Na3I2Cl (C2/c)

Na3I2Cl was modelled from NaCl (Fm-3m) by replacing 66.7% of the Cl by I in an ordered pattern.

How was it computed?
VASP relaxed the cell in PBEsol, with PBE PAW potentials (Na_pv, Cl, I), a 370 eV cutoff, Gaussian smearing of 0.02 eV. That geometry also served for the hybrid HSE06@PBE (GPAW). A copy was also relaxed with the machine-learned potential SevenNet-0.

Computing times, on virtual CPUs of a shared server
Method | k-points | One run
PBEsol (VASP) | 4×5×5 | not given
HSE06@PBE (GPAW) | 3×3×3 | 4.1 min on 4 CPUs
SevenNet-0 | n/a | under 1 s on 1 CPU
One run is the wall time to compute the 12-atom cell from scratch, at fixed geometry with those k-points, plus any analysis of its bands, orbitals and charges, which differs between methods.

Spin-orbit coupling is left out of the properties listed below, though the crystal holds I. The formation energy's elemental references include the I2 molecule.

Where are the atoms?
The crystal is monoclinic (C2/c). Its primitive cell in POSCAR format:
Na3I2Cl
1.0
-3.0615 -6.4914 -2.1617
3.1102 -2.1618 -6.5603
3.0734 -2.1919 6.553
Na I Cl
6 4 2
Direct
0 0 0
0.9983 0.2895 0.6464
0.0017 0.7105 0.3536
0.4983 0.1432 0.3536
0.5 0.5 0
0.5017 0.8568 0.6464
0.25 0.2533 0.0066
0.25 0.5832 0.6665
0.75 0.4168 0.3335
0.75 0.7467 0.9934
0.25 0.921 0.3421
0.75 0.079 0.6579

What does the calculation predict?
Property | Method and value
Band gap (eV) | PBEsol gives 3.57, HSE06@PBE gives 4.62
Formation energy (eV/atom) | PBEsol gives −1.527, SevenNet-0 gives −1.528
Volume per atom (Å³) | PBEsol gives 29.25, SevenNet-0 gives 30.76
Bulk modulus (GPa) | SevenNet-0 gives 16

In PBEsol the gap is direct in this ordered cell; the valence edge is mainly I p; the conduction edge is mainly Na s and I s.

What is known of its stability?
At 0 K, SevenNet-0 finds it unstable, with imaginary vibration at the zone centre (down to 49i cm⁻¹). Its PBEsol energy of mixing from NaCl and NaI in the Fm-3m structure is +28 meV/atom.